Monoclinic ZnSc2SeS3 from first principles

ZnSc2SeS3 was built from ZnGa2Se4 (I-42m) by replacing 75% of the Se by S in an ordered pattern, then replacing Ga by Sc.

We optimised the atoms and lattice with plane-wave r2SCAN in our DFT code, keeping the symmetry. We then ran the hybrid HSE06 (our DFT code) on the result. For comparison we relaxed it with PBEsol (our DFT code).

Computing times, on virtual CPUs of a shared AMD EPYC server
Method | k-points | One run
r2SCAN (our DFT code) | 6×6×6 | 95 s on 1 CPU
PBEsol (our DFT code) | 6×6×6 | 58 s on 1 CPU
r2SCAN+D3(BJ)-ATM (our DFT code) | 6×6×6 | 50 s on 1 CPU
mTASK (VASP) | 6×6×6 | not given
HISS (our DFT code) | 4×4×4 | 74 s on 2 CPUs
HSE06 (our DFT code) | 4×4×4 | 64 s on 2 CPUs
One run is the wall time to compute the 7-atom cell from scratch, at fixed geometry with those k-points, plus any analysis of its bands, orbitals and charges, which differs between methods.

The formation energy's elemental references include the S8 molecule.

Band gap (eV): r2SCAN gives 2.54, HSE06 gives 3.22, PBEsol gives 2.17
Formation energy (eV/atom): r2SCAN gives −1.570, PBEsol gives −1.318
Volume per atom (Å³): r2SCAN gives 25.85, PBEsol gives 24.89
Mean static permittivity: r2SCAN gives 8.7, PBEsol gives 9.5
Bulk modulus (GPa): PBEsol gives 28
Harmonic-mean electron mass (m_e): r2SCAN gives 1.627, PBEsol gives 1.390

In r2SCAN the gap is nearly direct; the valence edge is mainly Se p and S p; the conduction edge is mainly Sc d. In Quantum ESPRESSO, PBEsol gives a harmonic-mean electron mass of 1.545 m_e (while in our DFT code it gives 1.390 m_e).

At 0 K, r2SCAN finds no imaginary vibration at the zone centre.

data_ZnSc2SeS3
_symmetry_space_group_name_H-M 'Cm'
_symmetry_Int_Tables_number 8
_cell_length_a 8.189
_cell_length_b 8.24
_cell_length_c 6.707
_cell_angle_alpha 90
_cell_angle_beta 126.91
_cell_angle_gamma 90
loop_
_atom_site_label
_atom_site_fract_x
_atom_site_fract_y
_atom_site_fract_z
Zn1 0.9927 0 0.9962
Sc1 0.003 0.2452 0.5065
S1 0.8833 0 0.2476
S2 0.3761 0.2616 0.7571
Se1 0.3658 0 0.2289

Sc has 3 S at 2.45 and 1 Se at 2.57 Å; Zn has 3 S at 2.34 to 2.35 and 1 Se at 2.46 Å.